In4C2TeSe (R3m)

This crystal was modelled from In2CTe (R3m; itself made from InAs by substitution) by making a 1 + 1 superlattice of Te and Se (0001) planes.

We optimised the atoms and lattice with plane-wave PBEsol, keeping the symmetry. We then ran the hybrid HSE06 on the result. For comparison we relaxed it with the machine-learned potential MACE-MPA-0.

Computing times, on virtual CPUs of a shared Intel Xeon (Granite Rapids) server
Method | k-points | One run
PBEsol | 5×5×5 | 68 s on 1 CPU
r2SCAN+SOC | 5×5×5 | 6.9 min on 1 CPU
HSE06 | 3×3×3 | 3.5 min on 1 CPU
MACE-MPA-0 | n/a | under 1 s on 1 CPU
One run is the wall time to compute the 8-atom cell from scratch, at fixed geometry with those k-points, plus any analysis of its bands, orbitals and charges, which differs between methods.

Spin-orbit coupling is left out of the properties listed below, though the crystal holds Te. The formation energy's elemental references include diamond-cubic C.

Band gap (eV): PBEsol gives 0.00, HSE06 gives 0.18
Formation energy (eV/atom): PBEsol gives 0.423, MACE-MPA-0 gives 0.397
Volume per atom (Å³): PBEsol gives 23.15, MACE-MPA-0 gives 23.56
Bulk modulus (GPa): MACE-MPA-0 gives 41

It has no band gap in PBEsol.

At 0 K, MACE-MPA-0 finds no imaginary vibration in a supercell of 32 atoms. In PBEsol it is unstable against its elements.

The crystal is trigonal (R3m). Its primitive cell in extended XYZ format, in Å:
8
Lattice="1.9491 -3.376 0 -3.8983 0 0 0 -2.2507 -14.0694" pbc="T T T"
C 0 -2.251 -13.901
C 0 -4.501 -7.096
In -1.949 -3.376 -13.539
In 0 -2.251 -6.733
In 0 -4.501 -9.262
In -1.949 -3.376 -1.996
Se -1.949 -3.376 -10.655
Te 0 -2.251 -3.649